Relaxed structures: MoAlN2

The amount of C in MoAlN2 was varied, by putting it in place of one N atom (next to 3 Al and 1 Mo) in cells of 36, 16 and 8 atoms. In each cell the atoms and the lattice relaxed.

MoAlN2 (P3m1), relaxed in LDA (Quantum ESPRESSO):
{"group": "P3m1", "cell": {"a": 2.967, "c": 5.687}, "sites": [["Al", "1a", 0, 0, 0.999], ["Mo", "1c", "2/3", "1/3", 0.4694], ["N", "1a", 0, 0, 0.6692], ["N", "1c", "2/3", "1/3", 0.1128]]}

MoAlN2 (P3m1), relaxed in r2SCAN+SOC (our DFT code):
{"group": "P3m1", "cell": {"a": 2.994, "c": 5.733}, "sites": [["Al", "1a", 0, 0, 0.9998], ["Mo", "1c", "2/3", "1/3", 0.4691], ["N", "1a", 0, 0, 0.6712], ["N", "1c", "2/3", "1/3", 0.1103]]}

MoAlN2 (P3m1), relaxed in MS-B86bl (VASP):
{"group": "P3m1", "cell": {"a": 3.002, "c": 5.754}, "sites": [["Al", "1a", 0, 0, 0.0005], ["Mo", "1c", "2/3", "1/3", 0.4687], ["N", "1a", 0, 0, 0.6707], ["N", "1c", "2/3", "1/3", 0.1105]]}

MoAlN2 (P3m1), relaxed in HISS (our DFT code):
{"group": "P3m1", "cell": {"a": 2.954, "c": 5.713}, "sites": [["Al", "1a", 0, 0, 0.998], ["Mo", "1c", "2/3", "1/3", 0.4658], ["N", "1a", 0, 0, 0.6726], ["N", "1c", "2/3", "1/3", 0.114]]}

MoAlN2 (P3m1), relaxed in HSE06 (our DFT code):
{"group": "P3m1", "cell": {"a": 2.975, "c": 5.72}, "sites": [["Al", "1a", 0, 0, 0.999], ["Mo", "1c", "2/3", "1/3", 0.4679], ["N", "1a", 0, 0, 0.6704], ["N", "1c", "2/3", "1/3", 0.1131]]}

C substituting for N (next to 3 Al and 1 Mo) in MoAlN2 (P3m1), 5.56% C, relaxed in r2SCAN (our DFT code) (doubtful: the cells may differ in a second way, such as a distortion that only some of them made, so their differences needn't come from the stated change):
{"group": "R3m", "cell": {"a": 9.249, "c": 16.669}, "sites": [["Al", "9b", 0.2175, 0.1088, 0.7833], ["Al", "9b", 0.2207, 0.4415, 0.1052], ["Al", "9b", 0.2218, 0.4437, 0.7848], ["C", "3a", 0, 0, 0.164], ["Mo", "3a", 0, 0, 0.2818], ["Mo", "3a", 0, 0, 0.5945], ["Mo", "3a", 0, 0, 0.9557], ["Mo", "18c", 0.0104, 0.3074, 0.6004], ["N", "3a", 0, 0, 0.4601], ["N", "3a", 0, 0, 0.8217], ["N", "9b", 0.214, 0.107, 0.6709], ["N", "9b", 0.2172, 0.4344, 0.9852], ["N", "9b", 0.2199, 0.11, 0.0036], ["N", "18c", 0, 0.331, 0.4786]]}

C substituting for N (next to 3 Al and 1 Mo) in MoAlN2 (P3m1), 5.56% C, relaxed in PBEsol (our DFT code) (doubtful: the cells may differ in a second way, such as a distortion that only some of them made, so their differences needn't come from the stated change):
{"group": "R3m", "cell": {"a": 9.198, "c": 16.664}, "sites": [["Al", "9b", 0.218, 0.109, 0.7825], ["Al", "9b", 0.2203, 0.4406, 0.1056], ["Al", "9b", 0.2221, 0.111, 0.1177], ["C", "3a", 0, 0, 0.1656], ["Mo", "3a", 0, 0, 0.2826], ["Mo", "3a", 0, 0, 0.5938], ["Mo", "3a", 0, 0, 0.9506], ["Mo", "18c", 0.0111, 0.3118, 0.6009], ["N", "3a", 0, 0, 0.4623], ["N", "3a", 0, 0, 0.8207], ["N", "9b", 0.2156, 0.1078, 0.6696], ["N", "9b", 0.2159, 0.4317, 0.9856], ["N", "9b", 0.2183, 0.1091, 0.0032], ["N", "18c", 0.0002, 0.3313, 0.4796]]}

C substituting for N (next to 3 Al and 1 Mo) in MoAlN2 (P3m1), 5.56% C, relaxed in r2SCAN+SOC (our DFT code) (doubtful: the cells may differ in a second way, such as a distortion that only some of them made, so their differences needn't come from the stated change):
{"group": "R3m", "cell": {"a": 9.249, "c": 16.67}, "sites": [["Al", "9b", 0.2176, 0.1088, 0.7833], ["Al", "9b", 0.2207, 0.4414, 0.1052], ["Al", "9b", 0.2218, 0.4437, 0.7848], ["C", "3a", 0, 0, 0.1641], ["Mo", "3a", 0, 0, 0.2818], ["Mo", "3a", 0, 0, 0.5945], ["Mo", "3a", 0, 0, 0.9556], ["Mo", "18c", 0.0105, 0.3075, 0.6004], ["N", "3a", 0, 0, 0.4601], ["N", "3a", 0, 0, 0.8216], ["N", "9b", 0.2141, 0.107, 0.6709], ["N", "9b", 0.2172, 0.4344, 0.9852], ["N", "9b", 0.2198, 0.1099, 0.0036], ["N", "18c", 0, 0.331, 0.4786]]}

C substituting for N (next to 3 Al and 1 Mo) in MoAlN2 (P3m1), 5.56% C, relaxed in MS-B86bl (VASP) (doubtful: the cells may differ in a second way, such as a distortion that only some of them made, so their differences needn't come from the stated change):
{"group": "R3m", "cell": {"a": 9.275, "c": 16.733}, "sites": [["Al", "9b", 0.2178, 0.1089, 0.4501], ["Al", "9b", 0.2206, 0.4413, 0.7726], ["Al", "9b", 0.2222, 0.4444, 0.4516], ["C", "3a", 0, 0, 0.831], ["Mo", "3a", 0, 0, 0.2608], ["Mo", "3a", 0, 0, 0.6206], ["Mo", "3a", 0, 0, 0.9491], ["Mo", "18c", 0.0109, 0.3083, 0.267], ["N", "3a", 0, 0, 0.1271], ["N", "3a", 0, 0, 0.4873], ["N", "9b", 0.2145, 0.1072, 0.3371], ["N", "9b", 0.217, 0.4339, 0.6522], ["N", "9b", 0.2196, 0.1098, 0.6701], ["N", "18c", 0.0001, 0.3312, 0.1454]]}

C substituting for N (next to 3 Al and 1 Mo) in MoAlN2 (P3m1), 5.56% C, relaxed in HSE06 (our DFT code) (doubtful: the cells may differ in a second way, such as a distortion that only some of them made, so their differences needn't come from the stated change):
{"group": "R3m", "cell": {"a": 9.212, "c": 16.634}, "sites": [["Al", "9b", 0.2163, 0.1081, 0.4503], ["Al", "9b", 0.2211, 0.4422, 0.4511], ["Al", "9b", 0.2213, 0.4426, 0.7719], ["C", "3a", 0, 0, 0.8294], ["Mo", "3a", 0, 0, 0.2618], ["Mo", "3a", 0, 0, 0.6271], ["Mo", "3a", 0, 0, 0.946], ["Mo", "18c", 0.0071, 0.3044, 0.2663], ["N", "3a", 0, 0, 0.1287], ["N", "3a", 0, 0, 0.49], ["N", "9b", 0.2121, 0.1061, 0.3376], ["N", "9b", 0.2191, 0.4382, 0.6513], ["N", "9b", 0.2215, 0.443, 0.3364], ["N", "18c", 0.0032, 0.3364, 0.8124]]}

C substituting for N (next to 3 Al and 1 Mo) in MoAlN2 (P3m1), 12.5% C, relaxed in r2SCAN (our DFT code):
{"group": "P3m1", "cell": {"a": 6.119, "c": 5.621}, "sites": [["Al", "1a", 0, 0, 0.9779], ["Al", "3d", 0.5022, 0.0044, 0.0049], ["C", "1b", "1/3", "2/3", 0.8687], ["Mo", "1b", "1/3", "2/3", 0.5282], ["Mo", "3d", 0.3168, 0.1584, 0.527], ["N", "1a", 0, 0, 0.3128], ["N", "3d", 0.3389, 0.1694, 0.8931], ["N", "3d", 0.503, 0.0059, 0.3453]]}

C substituting for N (next to 3 Al and 1 Mo) in MoAlN2 (P3m1), 12.5% C, relaxed in PBEsol (our DFT code):
{"group": "P3m1", "cell": {"a": 6.092, "c": 5.623}, "sites": [["Al", "1c", "2/3", "1/3", 0.0169], ["Al", "3d", 0.1686, 0.3371, 0.9961], ["C", "1a", 0, 0, 0.1338], ["Mo", "1a", 0, 0, 0.4746], ["Mo", "3d", 0.5061, 0.0122, 0.4727], ["N", "1c", "2/3", "1/3", 0.681], ["N", "3d", 0.0043, 0.5021, 0.1087], ["N", "3d", 0.17, 0.34, 0.6543]]}

C substituting for N (next to 3 Al and 1 Mo) in MoAlN2 (P3m1), 12.5% C, relaxed in r2SCAN+SOC (our DFT code):
{"group": "P3m1", "cell": {"a": 6.119, "c": 5.621}, "sites": [["Al", "1b", "1/3", "2/3", 0.9779], ["Al", "3d", 0.3289, 0.1645, 0.0048], ["C", "1c", "2/3", "1/3", 0.8685], ["Mo", "1c", "2/3", "1/3", 0.5282], ["Mo", "3d", 0.175, 0.35, 0.527], ["N", "1b", "1/3", "2/3", 0.3128], ["N", "3d", 0.1639, 0.3278, 0.8933], ["N", "3d", 0.3274, 0.1637, 0.3452]]}

C substituting for N (next to 3 Al and 1 Mo) in MoAlN2 (P3m1), 12.5% C, relaxed in MS-B86bl (VASP):
{"group": "P3m1", "cell": {"a": 6.13, "c": 5.651}, "sites": [["Al", "1a", 0, 0, 0.9793], ["Al", "3d", 0.0042, 0.5021, 0.0034], ["C", "1c", "2/3", "1/3", 0.8687], ["Mo", "1c", "2/3", "1/3", 0.5289], ["Mo", "3d", 0.1595, 0.3191, 0.5272], ["N", "1a", 0, 0, 0.3156], ["N", "3d", 0.0061, 0.5031, 0.3445], ["N", "3d", 0.1691, 0.3381, 0.8935]]}

C substituting for N (next to 3 Al and 1 Mo) in MoAlN2 (P3m1), 12.5% C, relaxed in HSE06 (our DFT code):
{"group": "P3m1", "cell": {"a": 6.076, "c": 5.616}, "sites": [["Al", "1a", 0, 0, 0.0203], ["Al", "3d", 0.5024, 0.0049, 0.9943], ["C", "1b", "1/3", "2/3", 0.1362], ["Mo", "1b", "1/3", "2/3", 0.4707], ["Mo", "3d", 0.3166, 0.1583, 0.4716], ["N", "1a", 0, 0, 0.6869], ["N", "3d", 0.3388, 0.1694, 0.1087], ["N", "3d", 0.503, 0.006, 0.6545]]}

C substituting for N (next to 3 Al and 1 Mo) in MoAlN2 (P3m1), 25% C, relaxed in r2SCAN (our DFT code):
8
Lattice="3.1213 0 0 -1.5607 2.7032 0 0 0 11.0512" pbc="T T T"
Al 0 0 0.022
C 1.561 0.901 0.797
Mo 1.561 0.901 2.694
N 0 0 3.555
Al 0 0 5.563
N 1.561 0.901 5.968
Mo 1.561 0.901 8.123
N 0 0 9.198

C substituting for N (next to 3 Al and 1 Mo) in MoAlN2 (P3m1), 25% C, relaxed in PBEsol (our DFT code):
8
Lattice="3.1077 0 0 -1.5539 2.6914 0 0 0 11.0547" pbc="T T T"
Al 0 0 0.011
C 1.554 0.897 0.799
Mo 1.554 0.897 2.698
N 0 0 3.562
Al 0 0 5.561
N 1.554 0.897 6
Mo 1.554 0.897 8.123
N 0 0 9.178

C substituting for N (next to 3 Al and 1 Mo) in MoAlN2 (P3m1), 25% C, relaxed in LDA (Quantum ESPRESSO):
8
Lattice="3.0862 0 0 -1.5431 2.6727 0 0 0 10.9883" pbc="T T T"
Al 0 0 0.01
C 1.543 0.891 0.788
Mo 1.543 0.891 2.678
N 0 0 3.547
Al 0 0 5.52
N 1.543 0.891 5.974
Mo 1.543 0.891 8.077
N 0 0 9.123

C substituting for N (next to 3 Al and 1 Mo) in MoAlN2 (P3m1), 25% C, relaxed in r2SCAN+SOC (our DFT code):
8
Lattice="3.1216 0 0 -1.5608 2.7034 0 0 0 11.0509" pbc="T T T"
Al 0 0 0.022
C 1.561 0.901 0.797
Mo 1.561 0.901 2.694
N 0 0 3.556
Al 0 0 5.563
N 1.561 0.901 5.969
Mo 1.561 0.901 8.123
N 0 0 9.197

C substituting for N (next to 3 Al and 1 Mo) in MoAlN2 (P3m1), 25% C, relaxed in MS-B86bl (VASP):
8
Lattice="3.1282 0 0 -1.5641 2.7091 0 0 0 11.1075" pbc="T T T"
Al 0 0 0.02
C 1.564 0.903 0.799
Mo 1.564 0.903 2.706
N 0 0 3.578
Al 0 0 5.604
N 1.564 0.903 6
Mo 1.564 0.903 8.159
N 0 0 9.238

C substituting for N (next to 3 Al and 1 Mo) in MoAlN2 (P3m1), 25% C, relaxed in HISS (our DFT code):
8
Lattice="3.0891 0 0 -1.5445 2.6752 0 0 0 11.0033" pbc="T T T"
Al 0 0 0.019
C 1.545 0.892 0.813
Mo 1.545 0.892 2.666
N 0 0 3.52
Al 0 0 5.549
N 1.545 0.892 5.944
Mo 1.545 0.892 8.086
N 0 0 9.168

C substituting for N (next to 3 Al and 1 Mo) in MoAlN2 (P3m1), 25% C, relaxed in HSE06 (our DFT code):
8
Lattice="3.1024 0 0 -1.5512 2.6868 0 0 0 11.041" pbc="T T T"
Al 0 0 0.015
C 1.551 0.896 0.811
Mo 1.551 0.896 2.685
N 0 0 3.539
Al 0 0 5.564
N 1.551 0.896 5.971
Mo 1.551 0.896 8.114
N 0 0 9.188
